Relaxed structures from a DFT study of GaN (P63mc) with Be on 2.78% of the Ga sites (1.2×10²¹ cm⁻³); periodic array of neutral dopants, at the undoped r2SCAN lattice

They can include metastable forms, forms that only their symmetry keeps from distorting, and reference structures, such as a clean host or a free molecule. Many lattices were held, and may come from another functional.

A doped cell (1 Be, 35 Ga and 36 N atoms), relaxed in r2SCAN on the undoped crystal's lattice:
72
Lattice="4.7758 -8.2719 0 -4.7758 -8.2719 0 0 0 -10.3689" pbc="T T T"
Ga 0 -9.191 -10.367
Ga 3.184 -9.181 -10.368
Ga 1.601 -6.439 -10.368
N 0 -14.706 -8.435
N -1.583 -11.953 -8.409
N 1.583 -11.953 -8.409
N -3.184 -9.18 -8.409
N 0 -9.191 -8.412
N 3.184 -9.18 -8.409
N -1.601 -6.44 -8.409
N 1.601 -6.439 -8.409
N 0 -3.677 -8.416
Ga -1.593 -10.111 -7.768
Ga 1.594 -10.111 -7.769
Ga 0 -7.351 -7.769
Ga -1.595 -4.598 -7.775
Ga 1.595 -4.597 -7.775
Ga 0 -1.835 -7.775
Ga 0 -12.895 -7.724
Ga -3.207 -7.339 -7.723
Ga 3.208 -7.339 -7.723
N 0 -12.974 -5.781
N -1.598 -10.113 -5.815
N 1.599 -10.113 -5.815
N -3.278 -7.298 -5.78
N 0 -7.346 -5.815
N 3.278 -7.299 -5.781
N -1.59 -4.594 -5.824
N 1.59 -4.594 -5.824
N 0 -1.84 -5.824
Be 0.001 -14.706 -5.168
Ga -1.565 -11.984 -5.189
Ga 1.566 -11.984 -5.19
Ga 0.001 -9.191 -5.185
Ga -3.201 -9.149 -5.189
Ga 3.202 -9.15 -5.189
Ga -1.635 -6.439 -5.189
Ga 1.637 -6.439 -5.189
Ga 0 -3.677 -5.183
N 0 -14.706 -3.352
N -1.594 -11.948 -3.232
N 1.593 -11.948 -3.233
N -3.184 -9.192 -3.232
N 0 -9.191 -3.229
N 3.184 -9.193 -3.232
N -1.591 -6.433 -3.232
N 1.591 -6.433 -3.232
N 0 -3.677 -3.227
Ga 0 -12.906 -2.637
Ga -1.594 -10.111 -2.595
Ga 1.594 -10.112 -2.595
Ga 0 -7.351 -2.595
Ga -3.217 -7.334 -2.637
Ga 3.216 -7.335 -2.636
Ga -1.596 -4.598 -2.594
Ga 1.595 -4.598 -2.593
Ga 0 -1.835 -2.593
N 0 -12.872 -0.664
N -3.188 -7.351 -0.663
N 3.188 -7.351 -0.663
N -1.594 -10.111 -0.636
N 1.593 -10.111 -0.636
N 0 -7.352 -0.636
N -1.594 -4.597 -0.636
N 1.593 -4.597 -0.636
N 0 -1.836 -0.636
Ga 0 -14.705 -0.008
Ga -1.583 -11.954 0.001
Ga 1.582 -11.954 0.001
Ga -3.184 -9.18 0.001
Ga -1.601 -6.439 0.001
Ga 0 -3.677 -0.001
